Hexagonal Ru2CO from first principles

The starting structure is that of MoN (P6_3/mmc), with N replaced by equal parts of C and O and Mo replaced by Ru in one ordered arrangement.

Method
We optimised the atoms and lattice with plane-wave PBEsol in Quantum ESPRESSO, keeping the symmetry. For comparison we relaxed it with the machine-learned potential MACE-MPA-0.

Computing times, on virtual CPUs of a shared server
Method | k-points | One run
PBEsol (Quantum ESPRESSO) | 17×17×4 | 85 s on 8 CPUs
r2SCAN+rVV10 (VASP) | 17×17×4 | not given
MACE-MPA-0 | n/a | under 1 s on 1 CPU
One run is the wall time to compute the 8-atom cell from scratch, at fixed geometry with those k-points, plus any analysis of its bands, orbitals and charges, which differs between methods.

A machine-learned potential finds that this structure, once disturbed, distorts and gains at least 251 meV per atom. The density of states is a broadened average over interpolated bands, and can be 20% or more from the value at the Fermi level itself. The formation energy's elemental references include diamond-cubic C.

Structure
The crystal is hexagonal (P-6m2). Its primitive cell in fractional coordinates:
a, b, c = 2.779, 2.779, 11.963 Å; α, β, γ = 90°, 90°, 120°
C 0.3333 0.6667 0.3778
C 0.3333 0.6667 0.6222
O 0 0 0.1228
O 0 0 0.8772
Ru 0.6667 0.3333 0
Ru 0.6667 0.3333 0.5
Ru 0.6667 0.3333 0.2762
Ru 0.6667 0.3333 0.7238

Properties
Formation energy (eV/atom): PBEsol gives 0.179, MACE-MPA-0 gives 0.055
Volume per atom (Å³): PBEsol gives 10.00, MACE-MPA-0 gives 10.12
Density of states at E_F (states/eV per atom): PBEsol gives 0.89

It has no band gap in PBEsol, and the states at the Fermi level are mainly Ru d.

Stability
At 0 K, MACE-MPA-0 finds it unstable, with imaginary vibration at the zone centre (down to 28i cm⁻¹). In PBEsol it is unstable against its elements.